Relaxed structures: Ta2NbCN2

In Ta2NbCN2, every Ta atom was replaced by V or W. Each began in the structure of Ta2NbCN2, and the atoms and the lattice relaxed within its symmetry.

Ta2NbCN2 (Imm2), relaxed in r2SCAN (our DFT code):
{"group": "Imm2", "cell": {"a": 5.853, "b": 9.195, "c": 5.203}, "sites": [["C", "4c", 0.2482, 0, 0.6402], ["N", "8e", 0.2495, 0.3052, 0.5581], ["Nb", "4d", 0, 0.3348, 0.2504], ["Ta", "4c", 0.2495, 0, 0.2419], ["Ta", "4d", 0, 0.1663, 0.7514]]}

Ta2NbCN2 (Imm2), relaxed in PBEsol (our DFT code):
{"group": "Imm2", "cell": {"a": 5.821, "b": 9.148, "c": 5.172}, "sites": [["C", "4c", 0.2489, 0, 0.6423], ["N", "8e", 0.2496, 0.3043, 0.5571], ["Nb", "4d", 0, 0.3344, 0.2504], ["Ta", "4c", 0.2496, 0, 0.2419], ["Ta", "4d", 0, 0.1666, 0.7512]]}

Ta2NbCN2 (Imm2), relaxed in N12 (VASP):
{"group": "Imm2", "cell": {"a": 5.802, "b": 9.1, "c": 5.144}, "sites": [["C", "4c", 0.2488, 0.5, 0.6425], ["N", "8e", 0.2496, 0.1951, 0.5574], ["Nb", "4d", 0, 0.1653, 0.2499], ["Ta", "4c", 0.2496, 0.5, 0.2421], ["Ta", "4d", 0, 0.3338, 0.7506]]}

Ta2NbCN2 (Imm2), relaxed in r2SCAN+SOC (our DFT code):
{"group": "Imm2", "cell": {"a": 5.852, "b": 9.193, "c": 5.201}, "sites": [["C", "4c", 0.2482, 0, 0.64], ["N", "8e", 0.2495, 0.3052, 0.5582], ["Nb", "4d", 0, 0.3349, 0.2504], ["Ta", "4c", 0.2495, 0, 0.2417], ["Ta", "4d", 0, 0.1663, 0.7515]]}

Ta2NbCN2 (Imm2), relaxed in HSE06 (our DFT code):
{"group": "Imm2", "cell": {"a": 5.834, "b": 9.158, "c": 5.179}, "sites": [["C", "4c", 0.2493, 0.5, 0.6409], ["N", "8e", 0.2495, 0.1952, 0.5577], ["Nb", "4d", 0, 0.1652, 0.2505], ["Ta", "4c", 0.2497, 0.5, 0.2417], ["Ta", "4d", 0, 0.3336, 0.7514]]}

V2NbCN2 (Imm2), relaxed in PBEsol (our DFT code):
{"group": "Imm2", "cell": {"a": 5.564, "b": 8.789, "c": 4.968}, "sites": [["C", "4c", 0.234, 0, 0.628], ["N", "8e", 0.25, 0.1886, 0.0636], ["Nb", "4d", 0, 0.3329, 0.2509], ["V", "4c", 0.2494, 0.5, 0.7421], ["V", "4d", 0, 0.1668, 0.7518]]}

V2NbCN2 (Imm2), relaxed in r2SCAN+SOC (our DFT code):
{"group": "Imm2", "cell": {"a": 5.601, "b": 8.844, "c": 4.999}, "sites": [["C", "4c", 0.2353, 0, 0.626], ["N", "8e", 0.2496, 0.1878, 0.0646], ["Nb", "4d", 0, 0.3325, 0.2517], ["V", "4c", 0.2498, 0, 0.2421], ["V", "4d", 0, 0.1653, 0.751]]}

V2NbCN2 (Imm2), relaxed in HSE06 (our DFT code):
{"group": "Imm2", "cell": {"a": 5.57, "b": 8.783, "c": 4.954}, "sites": [["C", "4c", 0.2343, 0, 0.626], ["N", "8e", 0.2495, 0.1875, 0.0648], ["Nb", "4d", 0, 0.3322, 0.2517], ["V", "4c", 0.2488, 0, 0.2422], ["V", "4d", 0, 0.1652, 0.7505]]}

W2NbCN2 (Imm2), relaxed in PBEsol (our DFT code):
{"group": "Imm2", "cell": {"a": 5.721, "b": 9.147, "c": 5.042}, "sites": [["C", "4c", 0.2406, 0, 0.6382], ["N", "8e", 0.2488, 0.1933, 0.0608], ["Nb", "4d", 0, 0.3373, 0.2506], ["W", "4c", 0.2326, 0, 0.2406], ["W", "4d", 0, 0.1664, 0.749]]}

W2NbCN2 (Imm2), relaxed in N12 (VASP):
{"group": "Imm2", "cell": {"a": 5.708, "b": 9.113, "c": 5.012}, "sites": [["C", "4c", 0.242, 0, 0.639], ["N", "8e", 0.2492, 0.1933, 0.061], ["Nb", "4d", 0, 0.3372, 0.2497], ["W", "4c", 0.2361, 0, 0.2408], ["W", "4d", 0, 0.1648, 0.7486]]}

W2NbCN2 (Imm2), relaxed in r2SCAN+SOC (our DFT code):
{"group": "Imm2", "cell": {"a": 5.742, "b": 9.169, "c": 5.09}, "sites": [["C", "4c", 0.2409, 0, 0.6356], ["N", "8e", 0.2486, 0.1922, 0.0614], ["Nb", "4d", 0, 0.3369, 0.2509], ["W", "4c", 0.233, 0, 0.2423], ["W", "4d", 0, 0.1659, 0.7485]]}

W2NbCN2 (Imm2), relaxed in HSE06 (our DFT code):
{"group": "Imm2", "cell": {"a": 5.714, "b": 9.14, "c": 5.052}, "sites": [["C", "4c", 0.2405, 0, 0.6372], ["N", "8e", 0.2481, 0.193, 0.0607], ["Nb", "4d", 0, 0.3374, 0.2514], ["W", "4c", 0.2286, 0, 0.2417], ["W", "4d", 0, 0.1669, 0.7484]]}

W2NbCN2 (Imm2), held on the lattice of Ta2NbCN2, relaxed in r2SCAN (our DFT code):
{"group": "Imm2", "cell": {"a": 5.853, "b": 9.195, "c": 5.203}, "sites": [["C", "4c", 0.2395, 0, 0.6333], ["N", "8e", 0.2474, 0.1912, 0.0613], ["Nb", "4d", 0, 0.3367, 0.2523], ["W", "4c", 0.2258, 0, 0.2444], ["W", "4d", 0, 0.1672, 0.7475]]}

W2NbCN2 (Imm2), held on the lattice of Ta2NbCN2, relaxed in PBEsol (our DFT code):
{"group": "Imm2", "cell": {"a": 5.821, "b": 9.148, "c": 5.172}, "sites": [["C", "4c", 0.2398, 0, 0.6354], ["N", "8e", 0.2479, 0.1921, 0.0604], ["Nb", "4d", 0, 0.3365, 0.2518], ["W", "4c", 0.2286, 0, 0.2434], ["W", "4d", 0, 0.1674, 0.7484]]}

W2NbCN2 (Imm2), held on the lattice of Ta2NbCN2, relaxed in r2SCAN+SOC (our DFT code):
{"group": "Imm2", "cell": {"a": 5.852, "b": 9.193, "c": 5.201}, "sites": [["C", "4c", 0.2402, 0, 0.6331], ["N", "8e", 0.2477, 0.1911, 0.0614], ["Nb", "4d", 0, 0.3365, 0.2519], ["W", "4c", 0.2284, 0, 0.2444], ["W", "4d", 0, 0.1666, 0.7477]]}

W2NbCN2 (Imm2), held on the lattice of Ta2NbCN2, relaxed in HSE06 (our DFT code):
{"group": "Imm2", "cell": {"a": 5.834, "b": 9.158, "c": 5.179}, "sites": [["C", "4c", 0.2396, 0, 0.6344], ["N", "8e", 0.247, 0.1918, 0.0606], ["Nb", "4d", 0, 0.3367, 0.2527], ["W", "4c", 0.2237, 0, 0.2442], ["W", "4d", 0, 0.1678, 0.7476]]}
